Relaxed structures: Sc4AlGaN6

Biaxial strain was applied to Sc4AlGaN6 in the (100) plane. Positive strain is tensile. The atoms and the rest of the lattice relaxed, so that the only stress is the imposed one.

Sc4AlGaN6 (P4/nmm), relaxed in PBEsol (VASP):
{"group": "P4/nmm", "origin": 2, "cell": {"a": 3.113, "c": 26.132}, "sites": [["Al", "2c", 0.25, 0.25, 0.8762], ["Ga", "2c", 0.25, 0.25, 0.3738], ["N", "2c", 0.25, 0.25, 0.1237], ["N", "2c", 0.25, 0.25, 0.291], ["N", "2c", 0.25, 0.25, 0.4567], ["N", "2c", 0.25, 0.25, 0.6263], ["N", "2c", 0.25, 0.25, 0.7971], ["N", "2c", 0.25, 0.25, 0.9552], ["Sc", "2c", 0.25, 0.25, 0.0431], ["Sc", "2c", 0.25, 0.25, 0.2044], ["Sc", "2c", 0.25, 0.25, 0.5438], ["Sc", "2c", 0.25, 0.25, 0.7087]]}

Sc4AlGaN6 (P4/nmm), -1.5% biaxial strain in the (100) plane, relaxed in PBEsol (VASP):
{"group": "Pmmn", "origin": 2, "cell": {"a": 3.066, "b": 3.136, "c": 25.74}, "sites": [["Al", "2a", 0.25, 0.25, 0.6239], ["Ga", "2a", 0.25, 0.25, 0.1261], ["N", "2a", 0.25, 0.25, 0.0434], ["N", "2a", 0.25, 0.25, 0.2087], ["N", "2a", 0.25, 0.25, 0.3762], ["N", "2a", 0.25, 0.25, 0.5448], ["N", "2a", 0.25, 0.25, 0.7031], ["N", "2a", 0.25, 0.25, 0.8738], ["Sc", "2a", 0.25, 0.25, 0.2952], ["Sc", "2a", 0.25, 0.25, 0.4572], ["Sc", "2a", 0.25, 0.25, 0.7913], ["Sc", "2a", 0.25, 0.25, 0.9564]]}

Sc4AlGaN6 (P4/nmm), -0.75% biaxial strain in the (100) plane, relaxed in PBEsol (VASP):
{"group": "Pmmn", "origin": 2, "cell": {"a": 3.089, "b": 3.124, "c": 25.936}, "sites": [["Al", "2a", 0.25, 0.25, 0.6238], ["Ga", "2a", 0.25, 0.25, 0.1261], ["N", "2a", 0.25, 0.25, 0.0433], ["N", "2a", 0.25, 0.25, 0.2088], ["N", "2a", 0.25, 0.25, 0.3762], ["N", "2a", 0.25, 0.25, 0.5448], ["N", "2a", 0.25, 0.25, 0.703], ["N", "2a", 0.25, 0.25, 0.8738], ["Sc", "2a", 0.25, 0.25, 0.2954], ["Sc", "2a", 0.25, 0.25, 0.4571], ["Sc", "2a", 0.25, 0.25, 0.7913], ["Sc", "2a", 0.25, 0.25, 0.9563]]}

Sc4AlGaN6 (P4/nmm), +0.75% biaxial strain in the (100) plane, relaxed in PBEsol (VASP):
{"group": "Pmmn", "origin": 2, "cell": {"a": 3.102, "b": 3.136, "c": 26.328}, "sites": [["Al", "2a", 0.25, 0.25, 0.8763], ["Ga", "2a", 0.25, 0.25, 0.3737], ["N", "2a", 0.25, 0.25, 0.1237], ["N", "2a", 0.25, 0.25, 0.2909], ["N", "2a", 0.25, 0.25, 0.4567], ["N", "2a", 0.25, 0.25, 0.6263], ["N", "2a", 0.25, 0.25, 0.7972], ["N", "2a", 0.25, 0.25, 0.9552], ["Sc", "2a", 0.25, 0.25, 0.0432], ["Sc", "2a", 0.25, 0.25, 0.2042], ["Sc", "2a", 0.25, 0.25, 0.5439], ["Sc", "2a", 0.25, 0.25, 0.7088]]}

Sc4AlGaN6 (P4/nmm), +1.5% biaxial strain in the (100) plane, relaxed in PBEsol (VASP):
{"group": "Pmmn", "origin": 2, "cell": {"a": 3.092, "b": 3.159, "c": 26.524}, "sites": [["Al", "2a", 0.25, 0.25, 0.8763], ["Ga", "2a", 0.25, 0.25, 0.3737], ["N", "2a", 0.25, 0.25, 0.1236], ["N", "2a", 0.25, 0.25, 0.2908], ["N", "2a", 0.25, 0.25, 0.4567], ["N", "2a", 0.25, 0.25, 0.6264], ["N", "2a", 0.25, 0.25, 0.7974], ["N", "2a", 0.25, 0.25, 0.9552], ["Sc", "2a", 0.25, 0.25, 0.0433], ["Sc", "2a", 0.25, 0.25, 0.2039], ["Sc", "2a", 0.25, 0.25, 0.544], ["Sc", "2a", 0.25, 0.25, 0.7088]]}

Sc4AlGaN6 (P4/nmm), +1.5% biaxial strain in the (100) plane, other dimensions held, relaxed in PBEsol (VASP):
{"group": "Pmmn", "origin": 2, "cell": {"a": 3.113, "b": 3.159, "c": 26.524}, "sites": [["Al", "2a", 0.25, 0.25, 0.8763], ["Ga", "2a", 0.25, 0.25, 0.3737], ["N", "2a", 0.25, 0.25, 0.1237], ["N", "2a", 0.25, 0.25, 0.2909], ["N", "2a", 0.25, 0.25, 0.4566], ["N", "2a", 0.25, 0.25, 0.6263], ["N", "2a", 0.25, 0.25, 0.7974], ["N", "2a", 0.25, 0.25, 0.9551], ["Sc", "2a", 0.25, 0.25, 0.0434], ["Sc", "2a", 0.25, 0.25, 0.204], ["Sc", "2a", 0.25, 0.25, 0.544], ["Sc", "2a", 0.25, 0.25, 0.7087]]}
